Relaxed structures: Bi4Si3O12

In Bi4Si3O12, one Si atom in 6 was replaced by Cr or Se. All runs used one cell of 38 atoms, in which the atoms and the lattice relaxed.

Cr substituting for Si in Bi4Si3O12 (I-43d), 1 in 6, spin-polarized, relaxed in r2SCAN (VASP):
{"group": "I-4", "cell": {"a": 10.359, "c": 10.349}, "sites": [["Bi", "8g", 0.0845, 0.6649, 0.4607], ["Bi", "8g", 0.0862, 0.8315, 0.7964], ["Cr", "2b", 0, 0, 0.5], ["O", "8g", 0.0359, 0.8685, 0.1851], ["O", "8g", 0.0397, 0.6327, 0.0674], ["O", "8g", 0.0639, 0.6149, 0.6636], ["O", "8g", 0.0699, 0.8731, 0.59], ["O", "8g", 0.1879, 0.2107, 0.9908], ["O", "8g", 0.1957, 0.289, 0.253], ["Si", "2d", 0, 0.5, 0.75], ["Si", "8g", 0.1246, 0.7515, 0.1272]]}

Cr substituting for Si in Bi4Si3O12 (I-43d), 1 in 6, spin-polarized, relaxed in PBEsol (VASP):
{"group": "I-4", "cell": {"a": 10.323, "c": 10.304}, "sites": [["Bi", "8g", 0.0834, 0.6663, 0.4587], ["Bi", "8g", 0.0842, 0.8303, 0.7966], ["Cr", "2b", 0, 0, 0.5], ["O", "8g", 0.0366, 0.8701, 0.1871], ["O", "8g", 0.0402, 0.6311, 0.0665], ["O", "8g", 0.0649, 0.6168, 0.6641], ["O", "8g", 0.0722, 0.8736, 0.5879], ["O", "8g", 0.186, 0.2097, 0.9927], ["O", "8g", 0.1948, 0.2892, 0.2515], ["Si", "2d", 0, 0.5, 0.75], ["Si", "8g", 0.1246, 0.7517, 0.1271]]}

Se substituting for Si in Bi4Si3O12 (I-43d), 1 in 6, relaxed in r2SCAN (VASP):
{"group": "C2", "cell": {"a": 14.603, "b": 10.119, "c": 10.473, "beta": 134.0}, "sites": [["Bi", "4c", 0.0859, 0.0782, 0.9217], ["Bi", "4c", 0.0878, 0.4212, 0.7478], ["Bi", "4c", 0.1619, 0.8313, 0.5732], ["Bi", "4c", 0.1721, 0.6574, 0.2648], ["O", "4c", 0.0331, 0.6724, 0.891], ["O", "4c", 0.0469, 0.8172, 0.6857], ["O", "4c", 0.0597, 0.2159, 0.6754], ["O", "4c", 0.076, 0.3024, 0.9678], ["O", "4c", 0.1157, 0.0416, 0.553], ["O", "4c", 0.1293, 0.0584, 0.1631], ["O", "4c", 0.1326, 0.4493, 0.5903], ["O", "4c", 0.1458, 0.4378, 0.2542], ["O", "4c", 0.1756, 0.8772, 0.3785], ["O", "4c", 0.2057, 0.8675, 0.0291], ["O", "4c", 0.2158, 0.6241, 0.5041], ["O", "4c", 0.2178, 0.6339, 0.9104], ["Se", "2a", 0, 0.4066, 0], ["Si", "2b", 0, 0.1288, 0.5], ["Si", "4c", 0.1245, 0.7494, 0.8777], ["Si", "4c", 0.2408, 0.9995, 0.3644]]}

Se substituting for Si in Bi4Si3O12 (I-43d), 1 in 6, relaxed in PBEsol (VASP):
{"group": "C2", "cell": {"a": 14.548, "b": 10.091, "c": 10.41, "beta": 133.94}, "sites": [["Bi", "4c", 0.0837, 0.0778, 0.9179], ["Bi", "4c", 0.0866, 0.423, 0.7485], ["Bi", "4c", 0.1629, 0.8297, 0.5755], ["Bi", "4c", 0.1729, 0.6588, 0.2632], ["O", "4c", 0.0344, 0.6693, 0.8946], ["O", "4c", 0.0464, 0.817, 0.684], ["O", "4c", 0.06, 0.2154, 0.6782], ["O", "4c", 0.0778, 0.3027, 0.9678], ["O", "4c", 0.1175, 0.042, 0.5548], ["O", "4c", 0.1276, 0.0602, 0.1622], ["O", "4c", 0.1306, 0.4489, 0.5873], ["O", "4c", 0.1456, 0.4383, 0.2561], ["O", "4c", 0.1736, 0.8759, 0.3756], ["O", "4c", 0.2051, 0.8682, 0.0302], ["O", "4c", 0.2155, 0.6263, 0.5039], ["O", "4c", 0.2175, 0.6321, 0.9089], ["Se", "2a", 0, 0.4076, 0], ["Si", "2b", 0, 0.1292, 0.5], ["Si", "4c", 0.1246, 0.7487, 0.8782], ["Si", "4c", 0.2409, 0.9996, 0.3647]]}
